Trigonal Ag2Ga2Se3Te from first principles

Ag2Ga2Se3Te was derived from In2Ga2Se3Te (P3m1; itself made from GaSe by substitution) by replacing In by Ag.

How was it computed?
The geometry is from PBE+D3(BJ) (GPAW, 550 eV cutoff) under symmetry constraints.

Computing times, on virtual CPUs of a shared server
Method | k-points | One run
PBE+D3(BJ) (GPAW) | 12×12×3 | 3 min on 2 CPUs
One run is the wall time to compute the 8-atom cell from scratch, at fixed geometry with those k-points, plus any analysis of its bands, orbitals and charges, which differs between methods.

An atom moved by 1.7 Å as the cell relaxed, so its bonds may not be those that it was built with. A machine-learned potential finds that this structure, once disturbed, distorts and gains at least 152 meV per atom. The density of states is a broadened average over interpolated bands, and can be 20% or more from the value at the Fermi level itself.

Where are the atoms?
The crystal is trigonal (P3m1). Its primitive cell in POSCAR format:
Ag2Ga2Se3Te
1.0
3.7649 0 0
-1.8824 3.2605 0
0 0 15.1401
Ga Se Ag Te
2 3 2 1
Direct
0 0 0.0823
0.6667 0.3333 0.551
0.6667 0.3333 0.8144
0.6667 0.3333 0.1681
0.3333 0.6667 0.4495
0 0 0.9187
0.6667 0.3333 0.3346
0.3333 0.6667 0.6813

What does the calculation predict?
Property | PBE+D3(BJ)
Formation energy (eV/atom) | −0.051
Volume per atom (Å³) | 23.23
Density of states at E_F (states/eV per atom) | 0.47

It has no band gap in PBE+D3(BJ), and the states at the Fermi level are mainly Se p and Te p.